Monoclinic Nb2Pt3S2Se8 from first principles

This crystal was derived from Ta2Pt3S2Se8 (C2/m; itself made from PtSe2 by substitution) by replacing Ta by Nb.

r2SCAN+D3(BJ): meta-GGA DFT (VASP), gave the structure
rev-vdW-DF2: plane-wave DFT (VASP), relaxed for itself

Computing times, on virtual CPUs of a shared AMD EPYC server
Method | k-points | One run
r2SCAN+D3(BJ) (VASP) | 9×4×9 | 5.9 min on 16 CPUs
rev-vdW-DF2 (VASP) | 9×4×9 | 4.2 min on 16 CPUs
One run is the wall time to compute the 15-atom cell from scratch, at fixed geometry with those k-points, plus any analysis of its bands, orbitals and charges, which differs between methods.

The formation energy's elemental references include the S8 molecule. The density of states is a broadened average over interpolated bands, and can be 20% or more from the value at the Fermi level itself.

The crystal is monoclinic (C2/m). Its primitive cell in POSCAR format:
Nb2Pt3S2Se8
1.0
0 3.5923 0
-2.4578 0 7.936
11.1008 -1.7961 0.025
S Se Nb Pt
2 8 2 3
Direct
0.6064 0.4888 0.2128
0.3936 0.5112 0.7872
0.2138 0.3132 0.4277
0.7862 0.6868 0.5723
0.1728 0.8418 0.3456
0.0159 0.7174 0.0318
0.5864 0.0772 0.1728
0.4136 0.9228 0.8272
0.9841 0.2826 0.9682
0.8272 0.1582 0.6544
0.2935 0.9236 0.587
0.7065 0.0764 0.413
0.9018 0.7068 0.8036
0.0982 0.2932 0.1964
0.5 0.5 0

Method | Formation energy (eV/atom) | Volume per atom (Å³) | Density of states within 0.4 eV of E_F (states/eV per atom)
r2SCAN+D3(BJ) | −0.630 | 21.11 | 0.33
rev-vdW-DF2 | −0.553 | 20.93 | 0.37

It has no band gap in r2SCAN+D3(BJ), and the states at the Fermi level are mainly Nb d and Se p.